Relaxed structures: Tl2MnSnTe4

One point defect at a time was put into Tl2MnSnTe4: Mn vacancy; Sn vacancy; Te-on-Sn antisite. The perfect cell has 32 atoms. Its lattice was held, and the atoms relaxed.

Tl2MnSnTe4 (I-42m), spin-polarized, not the ground state, relaxed in r2SCAN+rVV10:
{"group": "I-42m", "cell": {"a": 8.529, "c": 7.068}, "sites": [["Mn", "2a", 0, 0, 0], ["Sn", "2b", 0, 0, 0.5], ["Te", "8i", 0.1774, 0.1774, 0.2493], ["Tl", "4c", 0, 0.5, 0]]}

A neutral Mn vacancy in Tl2MnSnTe4 (I-42m), 32-atom cell, spin-polarized, not the ground state, relaxed in r2SCAN:
{"group": "I-4m2", "cell": {"a": 12.246, "c": 14.251}, "sites": [["Mn", "2b", 0, 0, 0.5], ["Mn", "2c", 0, 0.5, 0.25], ["Mn", "2d", 0, 0.5, 0.75], ["Sn", "4e", 0, 0, 0.243], ["Sn", "4f", 0, 0.5, 0.0022], ["Te", "8i", 0, 0.1689, 0.3753], ["Te", "8i", 0, 0.187, 0.8635], ["Te", "8i", 0, 0.3258, 0.129], ["Te", "8i", 0, 0.3274, 0.6246], ["Tl", "8g", 0.2251, 0.2251, 0], ["Tl", "8h", 0.242, 0.258, 0.75]]}

A neutral Mn vacancy in Tl2MnSnTe4 (I-42m), 32-atom cell, spin-polarized, not the ground state, relaxed in PBEsol:
{"group": "I-4m2", "cell": {"a": 11.891, "c": 13.802}, "sites": [["Mn", "2b", 0, 0, 0.5], ["Mn", "2c", 0, 0.5, 0.25], ["Mn", "2d", 0, 0.5, 0.75], ["Sn", "4e", 0, 0, 0.2423], ["Sn", "4f", 0, 0.5, 0.002], ["Te", "8i", 0, 0.1757, 0.3796], ["Te", "8i", 0, 0.1953, 0.8653], ["Te", "8i", 0, 0.3198, 0.1342], ["Te", "8i", 0, 0.3203, 0.6303], ["Tl", "8g", 0.2365, 0.2365, 0], ["Tl", "8h", 0.2474, 0.2526, 0.75]]}

A neutral Mn vacancy in Tl2MnSnTe4 (I-42m), 32-atom cell, spin-polarized, not the ground state, relaxed in r2SCAN+rVV10:
{"group": "I-4m2", "cell": {"a": 12.061, "c": 14.136}, "sites": [["Mn", "2b", 0, 0, 0.5], ["Mn", "2c", 0, 0.5, 0.25], ["Mn", "2d", 0, 0.5, 0.75], ["Sn", "4e", 0, 0, 0.2425], ["Sn", "4f", 0, 0.5, 0.0018], ["Te", "8i", 0, 0.1729, 0.3752], ["Te", "8i", 0, 0.1889, 0.8657], ["Te", "8i", 0, 0.3228, 0.129], ["Te", "8i", 0, 0.3235, 0.6252], ["Tl", "8g", 0.2334, 0.2334, 0], ["Tl", "8h", 0.2445, 0.2555, 0.75]]}

A neutral Sn vacancy in Tl2MnSnTe4 (I-42m), 32-atom cell, spin-polarized, not the ground state, relaxed in r2SCAN:
{"group": "I-4m2", "cell": {"a": 12.246, "c": 14.251}, "sites": [["Mn", "4e", 0, 0, 0.2563], ["Mn", "4f", 0, 0.5, 0.0026], ["Sn", "2a", 0, 0, 0], ["Sn", "2c", 0, 0.5, 0.25], ["Sn", "2d", 0, 0.5, 0.75], ["Te", "8i", 0, 0.159, 0.6222], ["Te", "8i", 0, 0.17, 0.1296], ["Te", "8i", 0, 0.3247, 0.3741], ["Te", "8i", 0, 0.3276, 0.8769], ["Tl", "8g", 0.2324, 0.2324, 0.5], ["Tl", "8h", 0.2421, 0.2579, 0.75]]}

A neutral Sn vacancy in Tl2MnSnTe4 (I-42m), 32-atom cell, spin-polarized, not the ground state, relaxed in PBEsol:
{"group": "I-4m2", "cell": {"a": 11.891, "c": 13.802}, "sites": [["Mn", "4e", 0, 0, 0.2606], ["Mn", "4f", 0, 0.5, 0.0053], ["Sn", "2a", 0, 0, 0], ["Sn", "2c", 0, 0.5, 0.25], ["Sn", "2d", 0, 0.5, 0.75], ["Te", "8i", 0, 0.1632, 0.6246], ["Te", "8i", 0, 0.1733, 0.1372], ["Te", "8i", 0, 0.3173, 0.3773], ["Te", "8i", 0, 0.3223, 0.8836], ["Tl", "8g", 0.2368, 0.2368, 0.5], ["Tl", "8h", 0.2393, 0.2607, 0.75]]}

A neutral Sn vacancy in Tl2MnSnTe4 (I-42m), 32-atom cell, spin-polarized, not the ground state, relaxed in r2SCAN+rVV10:
{"group": "I-4m2", "cell": {"a": 12.061, "c": 14.136}, "sites": [["Mn", "4e", 0, 0, 0.2574], ["Mn", "4f", 0, 0.5, 0.003], ["Sn", "2a", 0, 0, 0], ["Sn", "2c", 0, 0.5, 0.25], ["Sn", "2d", 0, 0.5, 0.75], ["Te", "8i", 0, 0.161, 0.62], ["Te", "8i", 0, 0.1731, 0.1299], ["Te", "8i", 0, 0.3216, 0.3744], ["Te", "8i", 0, 0.3247, 0.8776], ["Tl", "8g", 0.2365, 0.2365, 0.5], ["Tl", "8h", 0.2429, 0.2571, 0.75]]}

A neutral Te-on-Sn antisite in Tl2MnSnTe4 (I-42m), 32-atom cell, spin-polarized, not the ground state, relaxed in r2SCAN:
{"group": "I-4m2", "cell": {"a": 12.246, "c": 14.251}, "sites": [["Mn", "4e", 0, 0, 0.2462], ["Mn", "4f", 0, 0.5, 0.0009], ["Sn", "2a", 0, 0, 0], ["Sn", "2c", 0, 0.5, 0.25], ["Sn", "2d", 0, 0.5, 0.75], ["Te", "2b", 0, 0, 0.5], ["Te", "8i", 0, 0.176, 0.1229], ["Te", "8i", 0, 0.179, 0.636], ["Te", "8i", 0, 0.3253, 0.3749], ["Te", "8i", 0, 0.3259, 0.8755], ["Tl", "8g", 0.2495, 0.2495, 0.5], ["Tl", "8h", 0.2494, 0.2506, 0.75]]}

A neutral Te-on-Sn antisite in Tl2MnSnTe4 (I-42m), 32-atom cell, spin-polarized, not the ground state, relaxed in PBEsol:
{"group": "I-4m2", "cell": {"a": 11.891, "c": 13.802}, "sites": [["Mn", "4e", 0, 0, 0.2463], ["Mn", "4f", 0, 0.5, 0.0005], ["Sn", "2a", 0, 0, 0], ["Sn", "2c", 0, 0.5, 0.25], ["Sn", "2d", 0, 0.5, 0.75], ["Te", "2b", 0, 0, 0.5], ["Te", "8i", 0, 0.1825, 0.1272], ["Te", "8i", 0, 0.1846, 0.6399], ["Te", "8i", 0, 0.3188, 0.3795], ["Te", "8i", 0, 0.3191, 0.8794], ["Tl", "8g", 0.2488, 0.2488, 0.5], ["Tl", "8h", 0.2495, 0.2505, 0.25]]}

A neutral Te-on-Sn antisite in Tl2MnSnTe4 (I-42m), 32-atom cell, spin-polarized, not the ground state, relaxed in r2SCAN+rVV10:
{"group": "I-4m2", "cell": {"a": 12.061, "c": 14.136}, "sites": [["Mn", "4e", 0, 0, 0.2464], ["Mn", "4f", 0, 0.5, 0.0008], ["Sn", "2a", 0, 0, 0], ["Sn", "2c", 0, 0.5, 0.25], ["Sn", "2d", 0, 0.5, 0.75], ["Te", "2b", 0, 0, 0.5], ["Te", "8i", 0, 0.1789, 0.1235], ["Te", "8i", 0, 0.1821, 0.6362], ["Te", "8i", 0, 0.3223, 0.3755], ["Te", "8i", 0, 0.323, 0.876], ["Tl", "8g", 0.249, 0.249, 0.5], ["Tl", "8h", 0.2499, 0.2501, 0.75]]}
